Relaxed structures: Rh

Films of Rh with (0001) faces were cut to different thicknesses. Each has the bulk's composition, and bare surfaces. The in-plane lattice was held at the bulk's, and all atoms relaxed.

Rh (R-3m), relaxed in r2SCAN+SOC:
{"group": "R-3m", "cell": {"a": 2.691, "c": 19.749}, "sites": [["Rh", "3a", 0, 0, 0], ["Rh", "6c", 0, 0, 0.2228]]}

The (0001) surface of Rh (R-3m), 4.4 Å film, relaxed in r2SCAN:
2
Lattice="2.6903 0 0 -1.3451 2.3299 0 0 0 15.1721" pbc="T T F"
Rh 0 0 6.531
Rh 1.345 0.777 8.641

The (0001) surface of Rh (R-3m), 4.4 Å film, relaxed in PBEsol:
2
Lattice="2.6763 0 0 -1.3381 2.3177 0 0 0 15.1721" pbc="T T F"
Rh 0 0 6.535
Rh 1.338 0.773 8.637

The (0001) surface of Rh (R-3m), 4.4 Å film, relaxed in r2SCAN+SOC:
2
Lattice="2.691 0 0 -1.3455 2.3305 0 0 0 15.1721" pbc="T T F"
Rh 0 0 6.53
Rh 1.346 0.777 8.642

The (0001) surface of Rh (R-3m), 6.5 Å film, relaxed in r2SCAN:
3
Lattice="2.6903 0 0 -1.3451 2.3299 0 0 0 17.3441" pbc="T T F"
Rh 0 0 6.539
Rh 1.345 0.777 8.672
Rh 0 1.553 10.805

The (0001) surface of Rh (R-3m), 6.5 Å film, relaxed in PBEsol:
3
Lattice="2.6763 0 0 -1.3381 2.3177 0 0 0 17.3441" pbc="T T F"
Rh 0 0 6.547
Rh 1.338 0.773 8.672
Rh 0 1.545 10.797

The (0001) surface of Rh (R-3m), 6.5 Å film, relaxed in r2SCAN+SOC:
3
Lattice="2.691 0 0 -1.3455 2.3305 0 0 0 17.3441" pbc="T T F"
Rh 0 0 6.538
Rh 1.346 0.777 8.672
Rh 0 1.554 10.806

The (0001) surface of Rh (R-3m), 13.1 Å film, relaxed in r2SCAN:
6
Lattice="2.6903 0 0 -1.3451 2.3299 0 0 0 23.891" pbc="T T F"
Rh 0 0 6.536
Rh 1.345 0.777 8.679
Rh 0 1.553 10.842
Rh 1.345 0.777 13.049
Rh 0 1.553 15.212
Rh 0 0 17.355

The (0001) surface of Rh (R-3m), 13.1 Å film, relaxed in PBEsol:
6
Lattice="2.6763 0 0 -1.3381 2.3177 0 0 0 23.891" pbc="T T F"
Rh 0 0 6.562
Rh 1.338 0.773 8.696
Rh 0 1.545 10.851
Rh 1.338 0.773 13.04
Rh 0 1.545 15.195
Rh 0 0 17.329

The (0001) surface of Rh (R-3m), 13.1 Å film, relaxed in r2SCAN+SOC:
6
Lattice="2.691 0 0 -1.3455 2.3305 0 0 0 23.891" pbc="T T F"
Rh 0 0 6.533
Rh 1.346 0.777 8.677
Rh 0 1.554 10.841
Rh 1.346 0.777 13.05
Rh 0 1.554 15.214
Rh 0 0 17.358

The (0001) surface of Rh (R-3m), 19.6 Å film, relaxed in r2SCAN:
9
Lattice="2.6903 0 0 -1.3451 2.3299 0 0 0 30.4379" pbc="T T F"
Rh 0 0 6.518
Rh 1.345 0.777 8.662
Rh 0 1.553 10.824
Rh 1.345 0.777 13.04
Rh 0 1.553 15.219
Rh 0 0 17.398
Rh 0 1.553 19.614
Rh 0 0 21.776
Rh 1.345 0.777 23.92

The (0001) surface of Rh (R-3m), 19.6 Å film, relaxed in PBEsol:
9
Lattice="2.6763 0 0 -1.3381 2.3177 0 0 0 30.4379" pbc="T T F"
Rh 0 0 6.56
Rh 1.338 0.773 8.694
Rh 0 1.545 10.85
Rh 1.338 0.773 13.048
Rh 0 1.545 15.219
Rh 0 0 17.39
Rh 0 1.545 19.588
Rh 0 0 21.744
Rh 1.338 0.773 23.878

The (0001) surface of Rh (R-3m), 19.6 Å film, relaxed in r2SCAN+SOC:
9
Lattice="2.691 0 0 -1.3455 2.3305 0 0 0 30.4379" pbc="T T F"
Rh 0 0 6.513
Rh 1.346 0.777 8.658
Rh 0 1.554 10.823
Rh 1.346 0.777 13.039
Rh 0 1.554 15.219
Rh 0 0 17.399
Rh 0 1.554 19.615
Rh 0 0 21.78
Rh 1.346 0.777 23.924
